Computed properties of CsTaOBr3Cl (P1)

This crystal was modelled from CsTaOCl4 (C2) by replacing 75% of the Cl by Br in an ordered pattern.

Structure relaxed by r2SCAN in a DFT program. Also run on that structure: the hybrid HSE06. Relaxed separately: PBEsol.

Computing times, on virtual CPUs of a shared AMD EPYC server
Method | k-points | One run
r2SCAN | 7×7×4 | 2.6 min on 1 CPU
PBEsol | 7×7×4 | 84 s on 1 CPU
HSE06 | 4×4×2 | 62 s on 1 CPU
One run is the wall time to compute the 7-atom cell from scratch, at fixed geometry with those k-points, plus any analysis of its bands, orbitals and charges, which differs between methods.

The formation energy's elemental references include the Br2 molecule.

The crystal is triclinic (P1). Its primitive cell in JSON:
{"lattice_angstrom": [[6.6618, -1.9798, -0.0607], [6.6632, 1.9852, -0.0601], [-2.9916, 0.0002, 7.8986]], "species": ["O", "Br", "Br", "Br", "Cl", "Cs", "Ta"], "fractional": [[0.0032, 0.9972, 0.5026], [0.6326, 0.6436, 0.3616], [0.649, 0.6549, 0.7941], [0.3439, 0.3511, 0.2126], [0.3655, 0.3775, 0.636], [0.9896, 0.9919, 0.9909], [0.548, 0.4522, 0.502]]}

Band gap (eV): r2SCAN gives 2.73, HSE06 gives 3.48, PBEsol gives 2.32
Formation energy (eV/atom): r2SCAN gives −1.952, PBEsol gives −1.771
Volume per atom (Å³): r2SCAN gives 29.71, PBEsol gives 28.70
Mean static permittivity: r2SCAN gives 6.9, PBEsol gives 8.7
Bulk modulus (GPa): PBEsol gives 13
Mean electronic permittivity: r2SCAN gives 3.55, PBEsol gives 4.03

In r2SCAN the gap is indirect; the valence edge is mainly Br p; the conduction edge is mainly Ta d.

At 0 K, r2SCAN finds no imaginary vibration at the zone centre. Its r2SCAN energy of mixing from CsTaOCl4 and CsTaOBr4 in the C2 structure is −3 meV/atom.